Relaxed structures: W

Films of W with (311) faces were cut to different thicknesses. Each has the bulk's composition, and bare surfaces. The in-plane lattice was held at the bulk's, and all atoms relaxed.

The (311) surface of W (Im-3m), 3.8 Å film, relaxed in PBE (GPAW):
8
Lattice="7.7931 0 0 -1.2988 4.3078 0 0 0 16.3619" pbc="T T F"
W 2.499 0.753 6.745
W 5.049 1.522 7.103
W -0.044 2.336 7.569
W 2.623 3.141 7.958
W 5.17 3.909 8.404
W 1.343 0.405 8.793
W 4.043 1.219 9.258
W 6.593 1.988 9.617

The (311) surface of W (Im-3m), 4.8 Å film, relaxed in PBE (GPAW):
10
Lattice="7.7931 0 0 -1.2988 4.3078 0 0 0 17.3224" pbc="T T F"
W 2.121 0.64 6.857
W 5.016 1.512 7.081
W -0.112 2.316 7.537
W 2.475 3.096 7.965
W 5.187 3.913 8.165
W 1.308 0.394 9.157
W 4.019 1.212 9.357
W 6.606 1.992 9.786
W 1.478 2.795 10.242
W 4.373 3.668 10.466

The (311) surface of W (Im-3m), 5.8 Å film, relaxed in PBE (GPAW):
12
Lattice="7.7931 0 0 -1.2988 4.3078 0 0 0 18.283" pbc="T T F"
W 2.633 0.794 6.699
W 5.117 1.543 7.131
W -0.123 2.313 7.584
W 2.542 3.116 7.914
W 5.152 3.903 8.375
W 1.268 0.382 8.846
W 3.927 1.184 9.437
W 6.538 1.971 9.908
W 1.355 2.758 10.369
W 4.019 3.562 10.698
W 0.079 0.024 11.152
W 2.562 0.773 11.584

The (311) surface of W (Im-3m), 6.7 Å film, relaxed in PBE (GPAW):
14
Lattice="7.7931 0 0 -1.2988 4.3078 0 0 0 19.2435" pbc="T T F"
W 2.367 0.714 6.698
W 5.126 1.546 7.178
W 0.063 2.369 7.485
W 2.568 3.124 7.903
W 5.171 3.909 8.401
W 1.271 0.383 8.908
W 3.891 1.173 9.382
W 6.499 1.96 9.861
W 1.326 2.75 10.336
W 3.921 3.532 10.843
W 0.03 0.009 11.341
W 2.534 0.764 11.758
W 5.265 1.587 12.065
W 0.231 2.419 12.546
